Trigonal Sn4PtTe10 from first principles

Sn4PtTe10 was modelled from Sn4PtSe10 (P-3m1; itself made from SnSe2 by substitution) by replacing Se by Te.

rev-vdW-DF2: plane-wave DFT (VASP), gave the structure
r2SCAN: meta-GGA DFT (GPAW), at the rev-vdW-DF2 geometry

Computing times, on virtual CPUs of a shared AMD EPYC server
Method | k-points | One run
rev-vdW-DF2 (VASP) | 10×10×1 | not given
r2SCAN (GPAW) | 10×10×1 | 6.1 min on 8 CPUs
HSE06 (VASP) | 5×5×1 | not given
One run is the wall time to compute the 15-atom cell from scratch, at fixed geometry with those k-points, plus any analysis of its bands, orbitals and charges, which differs between methods.

The density of states is a broadened average over interpolated bands, and can be 20% or more from the value at the Fermi level itself.

Property | rev-vdW-DF2 | r2SCAN
Formation energy (eV/atom) | −0.178 | n/a
Volume per atom (Å³) | 29.78 | n/a
Density of states within 0.4 eV of E_F (states/eV per atom) | 0.56 | 0.48

It has no band gap in rev-vdW-DF2, and the states at the Fermi level are mainly Te p.

data_Sn4PtTe10
_symmetry_space_group_name_H-M 'P-3m1'
_symmetry_Int_Tables_number 164
_cell_length_a 4.234
_cell_length_b 4.234
_cell_length_c 28.771
_cell_angle_alpha 90
_cell_angle_beta 90
_cell_angle_gamma 120
loop_
_atom_site_label
_atom_site_fract_x
_atom_site_fract_y
_atom_site_fract_z
Te1 0.3333 0.6667 0.1646
Te2 0.6667 0.3333 0.2466
Te3 0.6667 0.3333 0.0393
Te4 0.6667 0.3333 0.4554
Te5 0.3333 0.6667 0.3716
Sn1 0 0 0.309
Sn2 0 0 0.1025
Pt1 0 0 0.5